Relaxed structures: LaSb2

One point defect at a time was put into LaSb2: La vacancy; H interstitial. The perfect cell has 24 atoms. Its lattice was held, and the atoms relaxed.

A neutral La vacancy in LaSb2 (Cmce), 24-atom cell, relaxed in PBE:
23
Lattice="0 6.2716 0 -6.4039 0 0 3.2019 -3.1358 18.5544" pbc="T T T"
Sb -5.781 0.751 0.987
Sb -2.465 3.842 0.958
La -2.552 0.709 1.989
La -5.714 3.863 2.009
Sb -4.181 2.232 4.588
Sb -0.967 2.238 4.572
Sb -4.158 5.385 4.582
Sb -0.971 5.376 4.593
La 0.629 0.655 7.221
La -2.579 3.798 7.222
Sb -2.607 0.629 8.142
Sb 0.583 3.758 8.125
Sb -3.784 -0.664 10.441
Sb -0.576 2.465 10.444
La -0.616 -0.696 11.275
La -3.819 2.449 11.294
Sb -2.144 0.894 13.887
Sb 1.003 -2.28 13.954
Sb 0.813 1.026 13.975
Sb -2.423 -2.092 14.069
La -0.823 2.419 16.608
Sb 2.357 2.356 17.541
Sb -0.926 -0.727 17.596

A neutral H interstitial in LaSb2 (Cmce), 24-atom cell, relaxed in PBE:
25
Lattice="0 6.2716 0 -6.4039 0 0 3.2019 -3.1358 18.5544" pbc="T T T"
Sb 0.059 0.785 1.187
Sb -3.129 3.913 1.187
La -3.13 0.81 2.04
La 0.092 3.958 2.037
Sb -1.44 2.222 4.614
Sb -4.647 2.36 4.663
Sb -4.646 5.389 4.65
Sb -1.413 5.484 4.652
H -0.715 3.044 7.141
La 0.223 0.834 7.229
La -2.918 3.93 7.203
Sb -2.99 0.763 8.073
Sb 0.436 3.96 8.303
Sb -3.473 -0.847 10.4
Sb -0.216 2.3 10.539
La -3.431 2.279 11.324
La -0.271 -0.859 11.383
Sb 1.455 -2.279 13.925
Sb 1.449 0.729 13.919
Sb -1.757 0.861 13.928
Sb -1.766 3.85 13.93
La -3.278 -0.873 16.533
La -0.07 2.265 16.529
Sb -0.06 -0.837 17.383
Sb -3.258 2.299 17.386
